Relaxed structures: LaAlO3

One point defect at a time was put into LaAlO3: O vacancy (site 1 of 2); Al vacancy; La-on-Al antisite. The perfect cell has 40 atoms. Its lattice was held, and the atoms relaxed.

A neutral O vacancy (site 1 of 2) in LaAlO3 (I4/mcm), 40-atom cell, relaxed in PBE (VASP):
{"group": "Imm2", "cell": {"a": 7.619, "b": 15.343, "c": 7.619}, "sites": [["Al", "4c", 0.249, 0, 0.2512], ["Al", "4c", 0.2491, 0.5, 0.2502], ["Al", "8e", 0.2498, 0.2503, 0.25], ["La", "4d", 0, 0.1251, 0.9996], ["La", "4d", 0, 0.1255, 0.5014], ["La", "4d", 0, 0.376, 0.9978], ["La", "4d", 0, 0.3761, 0.5013], ["O", "2a", 0, 0, 0.2783], ["O", "2a", 0, 0, 0.7237], ["O", "2b", 0, 0.5, 0.2779], ["O", "4c", 0.2216, 0.5, 0.9998], ["O", "4c", 0.2262, 0, 0.0016], ["O", "4d", 0, 0.2479, 0.2167], ["O", "4d", 0, 0.2489, 0.7827], ["O", "8e", 0.2169, 0.2499, 0.4999], ["O", "8e", 0.2459, 0.3754, 0.7498], ["O", "8e", 0.2498, 0.1249, 0.75]]}
